Relaxed structures: Cd5S2Se2Te

A uniaxial stress strained Cd5S2Se2Te along [001]. Positive strain is tensile. Indices refer to the conventional cell of the ordered crystal (I-4m2). The atoms and the rest of the lattice relaxed, so that the only stress is the imposed one.

Cd5S2Se2Te (I-4m2), relaxed in PBEsol:
{"group": "I-4m2", "cell": {"a": 4.302, "c": 30.031}, "sites": [["Cd", "2a", 0, 0, 0], ["Cd", "4e", 0, 0, 0.1918], ["Cd", "4e", 0, 0, 0.4095], ["S", "4f", 0, 0.5, 0.5452], ["Se", "4f", 0, 0.5, 0.1411], ["Te", "2d", 0, 0.5, 0.75]]}

Cd5S2Se2Te (I-4m2), -1.5% uniaxial strain along [001], relaxed in PBEsol:
{"group": "I-4m2", "cell": {"a": 4.328, "c": 29.581}, "sites": [["Cd", "2a", 0, 0, 0], ["Cd", "4e", 0, 0, 0.1916], ["Cd", "4e", 0, 0, 0.4098], ["S", "4f", 0, 0.5, 0.545], ["Se", "4f", 0, 0.5, 0.1408], ["Te", "2d", 0, 0.5, 0.75]]}

Cd5S2Se2Te (I-4m2), -3% uniaxial strain along [001], relaxed in PBEsol:
{"group": "I-4m2", "cell": {"a": 4.355, "c": 29.13}, "sites": [["Cd", "2a", 0, 0, 0], ["Cd", "4e", 0, 0, 0.1914], ["Cd", "4e", 0, 0, 0.4101], ["S", "4f", 0, 0.5, 0.5449], ["Se", "4f", 0, 0.5, 0.1405], ["Te", "2d", 0, 0.5, 0.75]]}

Cd5S2Se2Te (I-4m2), -4.5% uniaxial strain along [001], relaxed in PBEsol:
{"group": "I-4m2", "cell": {"a": 4.382, "c": 28.68}, "sites": [["Cd", "2a", 0, 0, 0], ["Cd", "4e", 0, 0, 0.1911], ["Cd", "4e", 0, 0, 0.4104], ["S", "4f", 0, 0.5, 0.5447], ["Se", "4f", 0, 0.5, 0.1402], ["Te", "2d", 0, 0.5, 0.75]]}

Cd5S2Se2Te (I-4m2), -4.5% uniaxial strain along [001], other dimensions held, relaxed in PBEsol:
{"group": "I-4m2", "cell": {"a": 4.302, "c": 28.68}, "sites": [["Cd", "2a", 0, 0, 0], ["Cd", "4e", 0, 0, 0.1912], ["Cd", "4e", 0, 0, 0.4103], ["S", "4f", 0, 0.5, 0.5448], ["Se", "4f", 0, 0.5, 0.1404], ["Te", "2d", 0, 0.5, 0.75]]}
